Relaxed structures: RuO2

One point defect at a time was put into RuO2: O vacancy; Ru vacancy; C interstitial. The perfect cell has 24 atoms. Its lattice was held, and the atoms relaxed.

A neutral C interstitial in RuO2 (P42/mnm), 24-atom cell, relaxed in PBE (Quantum ESPRESSO):
{"group": "I-4", "cell": {"a": 6.4, "c": 12.481}, "sites": [["C", "2a", 0, 0, 0], ["O", "8g", 0.0368, 0.8119, 0.9442], ["O", "8g", 0.0441, 0.7526, 0.686], ["O", "8g", 0.065, 0.7404, 0.1906], ["O", "8g", 0.07, 0.7534, 0.4382], ["Ru", "8g", 0.2228, 0.2408, 0.4322], ["Ru", "8g", 0.2369, 0.2443, 0.1887]]}
